Relaxed structures: C4H7I2NS2

Hydrostatic pressure was applied to C4H7I2NS2. The atoms and the lattice relaxed at each pressure.

C4H7I2NS2 (Cc), relaxed in r2SCAN+D3(BJ) (our DFT code):
{"group": "Cc", "cell": {"a": 16.105, "b": 5.892, "c": 12.535, "beta": 126.75}, "sites": [["C", "4a", 0.1902, 0.2947, 0.2389], ["C", "4a", 0.2187, 0.4431, 0.3552], ["C", "4a", 0.3107, 0.3877, 0.5995], ["C", "4a", 0.3401, 0.1447, 0.4657], ["H", "4a", 0.1215, 0.1931, 0.2018], ["H", "4a", 0.1507, 0.4793, 0.3519], ["H", "4a", 0.1787, 0.3908, 0.1573], ["H", "4a", 0.2464, 0.3291, 0.5997], ["H", "4a", 0.2542, 0.3959, 0.8587], ["H", "4a", 0.3153, 0.4275, 0.1051], ["H", "4a", 0.383, 0.3169, 0.6844], ["I", "4a", 0.0026, 0.215, 0.5012], ["I", "4a", 0.0898, 0.0755, 0.9022], ["N", "4a", 0.2933, 0.3165, 0.477], ["S", "4a", 0.2989, 0.1002, 0.304], ["S", "4a", 0.4294, 0.0192, 0.0979]]}

C4H7I2NS2 (Cc), relaxed in rVV10 (our DFT code):
{"group": "Cc", "cell": {"a": 16.244, "b": 5.862, "c": 12.515, "beta": 127.29}, "sites": [["C", "4a", 0.19, 0.2991, 0.2363], ["C", "4a", 0.2193, 0.4507, 0.3535], ["C", "4a", 0.3101, 0.393, 0.6016], ["C", "4a", 0.3402, 0.1461, 0.4679], ["H", "4a", 0.1209, 0.1968, 0.1987], ["H", "4a", 0.1512, 0.4912, 0.3488], ["H", "4a", 0.1782, 0.3946, 0.1531], ["H", "4a", 0.246, 0.3293, 0.6009], ["H", "4a", 0.2562, 0.3882, 0.8574], ["H", "4a", 0.3128, 0.4199, 0.1066], ["H", "4a", 0.3834, 0.3243, 0.6887], ["I", "4a", 0.0032, 0.2108, 0.5031], ["I", "4a", 0.0906, 0.0757, 0.8988], ["N", "4a", 0.2935, 0.322, 0.478], ["S", "4a", 0.2993, 0.1, 0.3039], ["S", "4a", 0.4286, 0.0224, 0.1029]]}

C4H7I2NS2 (Cc), relaxed in HSE06+D3(BJ) (our DFT code):
{"group": "Cc", "cell": {"a": 15.963, "b": 5.828, "c": 12.467, "beta": 126.57}, "sites": [["C", "4a", 0.1907, 0.2924, 0.2394], ["C", "4a", 0.219, 0.4432, 0.3551], ["C", "4a", 0.3105, 0.3878, 0.5993], ["C", "4a", 0.3404, 0.1436, 0.466], ["H", "4a", 0.1215, 0.19, 0.2027], ["H", "4a", 0.1504, 0.4813, 0.3514], ["H", "4a", 0.1788, 0.3887, 0.1569], ["H", "4a", 0.2458, 0.3285, 0.5997], ["H", "4a", 0.2547, 0.3946, 0.8577], ["H", "4a", 0.3154, 0.4256, 0.1055], ["H", "4a", 0.3831, 0.3159, 0.6844], ["I", "4a", 0.0026, 0.214, 0.5014], ["I", "4a", 0.0879, 0.0778, 0.901], ["N", "4a", 0.2933, 0.3165, 0.477], ["S", "4a", 0.2995, 0.0975, 0.3046], ["S", "4a", 0.43, 0.0213, 0.0984]]}

C4H7I2NS2 (Cc), relaxed in PBEsol+D3 (SIESTA):
{"group": "Cc", "cell": {"a": 15.721, "b": 5.809, "c": 12.238, "beta": 127.41}, "sites": [["C", "4a", 0.1891, 0.2974, 0.2328], ["C", "4a", 0.2193, 0.454, 0.3519], ["C", "4a", 0.3101, 0.3925, 0.6041], ["C", "4a", 0.3419, 0.1424, 0.4686], ["H", "4a", 0.1153, 0.1929, 0.1943], ["H", "4a", 0.1461, 0.4963, 0.3452], ["H", "4a", 0.1758, 0.3939, 0.1442], ["H", "4a", 0.2403, 0.3275, 0.6001], ["H", "4a", 0.2583, 0.3788, 0.8556], ["H", "4a", 0.3153, 0.4136, 0.1128], ["H", "4a", 0.3867, 0.316, 0.696], ["I", "4a", 0.0057, 0.2094, 0.5071], ["I", "4a", 0.0946, 0.0727, 0.8995], ["N", "4a", 0.2947, 0.3253, 0.479], ["S", "4a", 0.3004, 0.0959, 0.3013], ["S", "4a", 0.43, 0.0308, 0.108]]}

C4H7I2NS2 (Cc), at 2.5 GPa, relaxed in r2SCAN+D3(BJ) (our DFT code):
{"group": "Cc", "cell": {"a": 15.366, "b": 5.713, "c": 11.858, "beta": 127.24}, "sites": [["C", "4a", 0.1879, 0.3009, 0.2289], ["C", "4a", 0.2185, 0.4587, 0.35], ["C", "4a", 0.3099, 0.3992, 0.6073], ["C", "4a", 0.3435, 0.1485, 0.4706], ["H", "4a", 0.1156, 0.1978, 0.1912], ["H", "4a", 0.1469, 0.4977, 0.3452], ["H", "4a", 0.1748, 0.3945, 0.1407], ["H", "4a", 0.2398, 0.3364, 0.6008], ["H", "4a", 0.2556, 0.3763, 0.852], ["H", "4a", 0.3153, 0.4108, 0.116], ["H", "4a", 0.3842, 0.3229, 0.6992], ["I", "4a", 0.0072, 0.2121, 0.5087], ["I", "4a", 0.0945, 0.0709, 0.8968], ["N", "4a", 0.2963, 0.331, 0.4805], ["S", "4a", 0.3016, 0.0986, 0.3002], ["S", "4a", 0.4318, 0.0244, 0.1123]]}

C4H7I2NS2 (Cc), at 2.5 GPa, relaxed in rVV10 (our DFT code):
{"group": "Cc", "cell": {"a": 15.499, "b": 5.731, "c": 11.918, "beta": 127.7}, "sites": [["C", "4a", 0.1876, 0.303, 0.2277], ["C", "4a", 0.2191, 0.4631, 0.3488], ["C", "4a", 0.3093, 0.4027, 0.6081], ["C", "4a", 0.3439, 0.1498, 0.4725], ["H", "4a", 0.1151, 0.1997, 0.1903], ["H", "4a", 0.1475, 0.4945, 0.843], ["H", "4a", 0.1738, 0.3951, 0.1382], ["H", "4a", 0.2381, 0.3406, 0.5991], ["H", "4a", 0.2574, 0.3731, 0.851], ["H", "4a", 0.3157, 0.4066, 0.1178], ["H", "4a", 0.3832, 0.3243, 0.7014], ["I", "4a", 0.0076, 0.2092, 0.5097], ["I", "4a", 0.0949, 0.0706, 0.895], ["N", "4a", 0.2967, 0.3347, 0.4812], ["S", "4a", 0.3021, 0.0985, 0.3009], ["S", "4a", 0.4314, 0.0256, 0.1159]]}

C4H7I2NS2 (Cc), at 2.5 GPa, relaxed in HSE06+D3(BJ) (our DFT code):
{"group": "Cc", "cell": {"a": 15.199, "b": 5.669, "c": 11.775, "beta": 126.99}, "sites": [["C", "4a", 0.1881, 0.2979, 0.2292], ["C", "4a", 0.2186, 0.4575, 0.3499], ["C", "4a", 0.3098, 0.3985, 0.6073], ["C", "4a", 0.3437, 0.147, 0.4706], ["H", "4a", 0.1153, 0.1941, 0.1924], ["H", "4a", 0.1463, 0.4983, 0.3448], ["H", "4a", 0.1744, 0.3915, 0.14], ["H", "4a", 0.2396, 0.3347, 0.6018], ["H", "4a", 0.2563, 0.377, 0.8514], ["H", "4a", 0.3151, 0.4103, 0.1159], ["H", "4a", 0.3849, 0.3226, 0.6995], ["I", "4a", 0.0072, 0.2116, 0.5084], ["I", "4a", 0.0934, 0.0734, 0.8959], ["N", "4a", 0.2961, 0.3297, 0.4803], ["S", "4a", 0.3021, 0.096, 0.3003], ["S", "4a", 0.4325, 0.0264, 0.1126]]}

C4H7I2NS2 (Cc), at 2.5 GPa, relaxed in PBEsol+D3 (SIESTA):
{"group": "Cc", "cell": {"a": 15.11, "b": 5.672, "c": 11.708, "beta": 127.88}, "sites": [["C", "4a", 0.1869, 0.301, 0.2252], ["C", "4a", 0.2197, 0.4669, 0.3476], ["C", "4a", 0.3093, 0.4022, 0.61], ["C", "4a", 0.3459, 0.1473, 0.4733], ["H", "4a", 0.1103, 0.1951, 0.1878], ["H", "4a", 0.1434, 0.4889, 0.8402], ["H", "4a", 0.171, 0.3933, 0.1298], ["H", "4a", 0.2318, 0.3408, 0.5958], ["H", "4a", 0.2594, 0.3628, 0.8487], ["H", "4a", 0.3199, 0.4008, 0.1256], ["H", "4a", 0.3848, 0.3121, 0.7073], ["I", "4a", 0.0092, 0.2087, 0.5123], ["I", "4a", 0.0975, 0.0684, 0.895], ["N", "4a", 0.2985, 0.339, 0.4825], ["S", "4a", 0.303, 0.0947, 0.2987], ["S", "4a", 0.4331, 0.0323, 0.1206]]}

C4H7I2NS2 (Cc), at 5 GPa, relaxed in r2SCAN+D3(BJ) (our DFT code):
{"group": "Cc", "cell": {"a": 14.987, "b": 5.618, "c": 11.547, "beta": 127.86}, "sites": [["C", "4a", 0.1863, 0.3037, 0.2239], ["C", "4a", 0.2194, 0.4676, 0.3475], ["C", "4a", 0.3092, 0.4026, 0.611], ["C", "4a", 0.3461, 0.1497, 0.4736], ["H", "4a", 0.1119, 0.2001, 0.1869], ["H", "4a", 0.1461, 0.4904, 0.8421], ["H", "4a", 0.171, 0.3945, 0.1311], ["H", "4a", 0.2335, 0.3427, 0.596], ["H", "4a", 0.258, 0.3664, 0.8486], ["H", "4a", 0.3186, 0.4054, 0.1252], ["H", "4a", 0.3823, 0.316, 0.7065], ["I", "4a", 0.0094, 0.21, 0.5125], ["I", "4a", 0.0966, 0.0655, 0.8941], ["N", "4a", 0.2992, 0.3387, 0.4829], ["S", "4a", 0.303, 0.0974, 0.2984], ["S", "4a", 0.4331, 0.0294, 0.1202]]}

C4H7I2NS2 (Cc), at 5 GPa, relaxed in rVV10 (our DFT code):
{"group": "Cc", "cell": {"a": 15.119, "b": 5.645, "c": 11.626, "beta": 128.24}, "sites": [["C", "4a", 0.1858, 0.3052, 0.2231], ["C", "4a", 0.22, 0.4714, 0.3465], ["C", "4a", 0.3088, 0.4068, 0.6112], ["C", "4a", 0.3464, 0.1515, 0.4754], ["H", "4a", 0.1115, 0.2014, 0.1871], ["H", "4a", 0.1468, 0.4831, 0.8404], ["H", "4a", 0.1695, 0.3941, 0.129], ["H", "4a", 0.2321, 0.3477, 0.594], ["H", "4a", 0.2594, 0.3639, 0.8472], ["H", "4a", 0.3189, 0.4007, 0.126], ["H", "4a", 0.3816, 0.3189, 0.7079], ["I", "4a", 0.0095, 0.208, 0.5131], ["I", "4a", 0.0973, 0.0651, 0.8936], ["N", "4a", 0.2997, 0.3426, 0.4835], ["S", "4a", 0.3035, 0.0974, 0.2993], ["S", "4a", 0.4328, 0.0293, 0.1232]]}

C4H7I2NS2 (Cc), at 5 GPa, relaxed in HSE06+D3(BJ) (our DFT code):
{"group": "Cc", "cell": {"a": 14.817, "b": 5.582, "c": 11.459, "beta": 127.71}, "sites": [["C", "4a", 0.1859, 0.3016, 0.2236], ["C", "4a", 0.2194, 0.4666, 0.3473], ["C", "4a", 0.3096, 0.4017, 0.6114], ["C", "4a", 0.3461, 0.1483, 0.4735], ["H", "4a", 0.1108, 0.1979, 0.1872], ["H", "4a", 0.1453, 0.4899, 0.8417], ["H", "4a", 0.1701, 0.3926, 0.1298], ["H", "4a", 0.2336, 0.3411, 0.5974], ["H", "4a", 0.2584, 0.3669, 0.8481], ["H", "4a", 0.3192, 0.4053, 0.1259], ["H", "4a", 0.3837, 0.3148, 0.7073], ["I", "4a", 0.0095, 0.2099, 0.5122], ["I", "4a", 0.0962, 0.0676, 0.8939], ["N", "4a", 0.2991, 0.3375, 0.4828], ["S", "4a", 0.3029, 0.0952, 0.2979], ["S", "4a", 0.4336, 0.0317, 0.1203]]}

C4H7I2NS2 (Cc), at 5 GPa, relaxed in PBEsol+D3 (SIESTA):
{"group": "Cc", "cell": {"a": 14.764, "b": 5.581, "c": 11.421, "beta": 128.31}, "sites": [["C", "4a", 0.1851, 0.3029, 0.2209], ["C", "4a", 0.2204, 0.4755, 0.3452], ["C", "4a", 0.3091, 0.4081, 0.6132], ["C", "4a", 0.3486, 0.1502, 0.4764], ["H", "4a", 0.1072, 0.196, 0.1856], ["H", "4a", 0.1425, 0.4794, 0.838], ["H", "4a", 0.1664, 0.3915, 0.1205], ["H", "4a", 0.2267, 0.3481, 0.5915], ["H", "4a", 0.2602, 0.352, 0.8437], ["H", "4a", 0.3226, 0.3928, 0.1337], ["H", "4a", 0.3836, 0.3095, 0.7134], ["I", "4a", 0.0108, 0.2085, 0.515], ["I", "4a", 0.0996, 0.0637, 0.8934], ["N", "4a", 0.3018, 0.3485, 0.4849], ["S", "4a", 0.3043, 0.0938, 0.2972], ["S", "4a", 0.4346, 0.0339, 0.128]]}

C4H7I2NS2 (Cc), at 10 GPa, relaxed in r2SCAN+D3(BJ) (our DFT code):
{"group": "Cc", "cell": {"a": 14.489, "b": 5.509, "c": 11.192, "beta": 129.1}, "sites": [["C", "4a", 0.1831, 0.3075, 0.2176], ["C", "4a", 0.2221, 0.4806, 0.3446], ["C", "4a", 0.3082, 0.4081, 0.6146], ["C", "4a", 0.3502, 0.1518, 0.4788], ["H", "4a", 0.1057, 0.2053, 0.1829], ["H", "4a", 0.1468, 0.4708, 0.8389], ["H", "4a", 0.1636, 0.3917, 0.1176], ["H", "4a", 0.2222, 0.3608, 0.5821], ["H", "4a", 0.2627, 0.3539, 0.8434], ["H", "4a", 0.3268, 0.4003, 0.1412], ["H", "4a", 0.3758, 0.3011, 0.7133], ["I", "4a", 0.0122, 0.2072, 0.5176], ["I", "4a", 0.1005, 0.0554, 0.8934], ["N", "4a", 0.3051, 0.3511, 0.4875], ["S", "4a", 0.3041, 0.0954, 0.2968], ["S", "4a", 0.4344, 0.037, 0.1303]]}

C4H7I2NS2 (Cc), at 10 GPa, relaxed in rVV10 (our DFT code):
{"group": "Cc", "cell": {"a": 14.618, "b": 5.538, "c": 11.291, "beta": 129.46}, "sites": [["C", "4a", 0.1826, 0.3086, 0.2173], ["C", "4a", 0.2225, 0.4836, 0.3439], ["C", "4a", 0.3078, 0.4118, 0.6143], ["C", "4a", 0.3508, 0.1538, 0.4804], ["H", "4a", 0.1056, 0.2055, 0.1838], ["H", "4a", 0.1474, 0.4654, 0.8377], ["H", "4a", 0.1616, 0.3911, 0.1161], ["H", "4a", 0.2204, 0.369, 0.5787], ["H", "4a", 0.2636, 0.3521, 0.8422], ["H", "4a", 0.3286, 0.397, 0.1431], ["H", "4a", 0.3737, 0.3012, 0.713], ["I", "4a", 0.0121, 0.2061, 0.5173], ["I", "4a", 0.1014, 0.0554, 0.8938], ["N", "4a", 0.3057, 0.3544, 0.488], ["S", "4a", 0.3049, 0.0962, 0.2978], ["S", "4a", 0.4348, 0.0357, 0.1329]]}

C4H7I2NS2 (Cc), at 10 GPa, relaxed in HSE06+D3(BJ) (our DFT code):
{"group": "Cc", "cell": {"a": 14.346, "b": 5.472, "c": 11.092, "beta": 129.01}, "sites": [["C", "4a", 0.1827, 0.3062, 0.2168], ["C", "4a", 0.222, 0.4801, 0.3443], ["C", "4a", 0.3087, 0.4067, 0.6155], ["C", "4a", 0.3502, 0.1508, 0.4785], ["H", "4a", 0.1047, 0.2037, 0.1825], ["H", "4a", 0.146, 0.4704, 0.8384], ["H", "4a", 0.1627, 0.391, 0.1157], ["H", "4a", 0.2226, 0.3573, 0.5842], ["H", "4a", 0.2631, 0.3537, 0.843], ["H", "4a", 0.3269, 0.4005, 0.1421], ["H", "4a", 0.3776, 0.2999, 0.7149], ["I", "4a", 0.0123, 0.2074, 0.5177], ["I", "4a", 0.1002, 0.0563, 0.893], ["N", "4a", 0.305, 0.3498, 0.4873], ["S", "4a", 0.3039, 0.094, 0.2958], ["S", "4a", 0.4348, 0.0393, 0.1307]]}

C4H7I2NS2 (Cc), at 10 GPa, relaxed in PBEsol+D3 (SIESTA):
{"group": "Cc", "cell": {"a": 14.338, "b": 5.462, "c": 11.094, "beta": 129.51}, "sites": [["C", "4a", 0.1819, 0.3071, 0.2149], ["C", "4a", 0.2226, 0.4878, 0.3428], ["C", "4a", 0.3087, 0.4127, 0.6167], ["C", "4a", 0.3531, 0.1528, 0.4812], ["H", "4a", 0.1014, 0.2007, 0.1818], ["H", "4a", 0.1431, 0.4648, 0.8363], ["H", "4a", 0.1585, 0.3901, 0.1074], ["H", "4a", 0.2164, 0.3658, 0.5775], ["H", "4a", 0.2628, 0.338, 0.8382], ["H", "4a", 0.3316, 0.3893, 0.1514], ["H", "4a", 0.3765, 0.2922, 0.7183], ["I", "4a", 0.0128, 0.207, 0.518], ["I", "4a", 0.1037, 0.0544, 0.8936], ["N", "4a", 0.3083, 0.3609, 0.4897], ["S", "4a", 0.3052, 0.0928, 0.295], ["S", "4a", 0.4368, 0.0401, 0.1375]]}
